Crystal record: TaSe2F (Imma)

TaSe2F was built from TaO2F (Imma) by replacing O by Se.

How was it computed?
r2SCAN: meta-GGA DFT (our DFT code), gave the structure
PBEsol: plane-wave DFT (our DFT code), relaxed for itself
SevenNet-0: machine-learned potential, relaxed for itself
mBEEF: meta-GGA DFT (VASP), relaxed for itself

Computing times, on virtual CPUs of a shared AMD EPYC server
Method | k-points | One run
r2SCAN (our DFT code) | 9×9×9 | 2.2 min on 1 CPU
r2SCAN (VASP) | 9×9×9 | not given
PBEsol (our DFT code) | 9×9×9 | 1.7 min on 1 CPU
r2SCAN+rVV10 (VASP) | 9×9×9 | not given
mBEEF (VASP) | 9×9×9 | not given
HSE06 (our DFT code) | 9×9×9 | 2.2 min on 16 CPUs
HSE12s (our DFT code) | 5×5×5 | 53 s on 4 CPUs
SevenNet-0 | n/a | under 1 s on 1 CPU
One run is the wall time to compute the 8-atom cell from scratch, at fixed geometry with those k-points, plus any analysis of its bands, orbitals and charges, which differs between methods.

A machine-learned potential finds that this structure, once disturbed, distorts and gains at least 167 meV per atom. mBEEF is a meta-GGA that was fitted to molecules, solids and adsorption together. The density of states is a broadened average over interpolated bands, and can be 20% or more from the value at the Fermi level itself.

What does the calculation predict?
Property | Method and value
Formation energy (eV/atom) | r2SCAN gives −1.202, PBEsol gives −1.040, SevenNet-0 gives −1.032, mBEEF gives −1.063
Volume per atom (Å³) | r2SCAN gives 25.70, PBEsol gives 25.34, SevenNet-0 gives 26.28, mBEEF gives 25.43
Bulk modulus (GPa) | PBEsol gives 82, SevenNet-0 gives 62
Density of states at E_F (states/eV per atom) | r2SCAN gives 0.19, PBEsol gives 0.21, mBEEF gives 0.19
Shear modulus (GPa) | PBEsol gives 35, SevenNet-0 gives 32
Debye temperature from elasticity (K) | PBEsol gives 279, SevenNet-0 gives 265
Highest phonon at Γ (cm⁻¹) | PBEsol gives 390, SevenNet-0 gives 336

It has no band gap in r2SCAN, and the states at the Fermi level are mainly Se p and Ta d. It has none in HSE06 either.

What is known of its stability?
At 0 K, PBEsol finds it unstable, with imaginary vibration at the zone centre (down to 78i cm⁻¹).

Where are the atoms?
The crystal is orthorhombic (Imma). Its primitive cell in POSCAR format:
TaSe2F
1.0
-3.2381 5.0059 3.1707
3.2381 -5.0059 3.1707
3.2381 5.0059 -3.1707
Se F Ta
4 2 2
Direct
0.5 0 0.5
0 0 0
0 0.5 0
0 0 0.5
0.5 0 0
0.5 0.5 0.5
0.7244 0.9744 0.75
0.2756 0.0256 0.25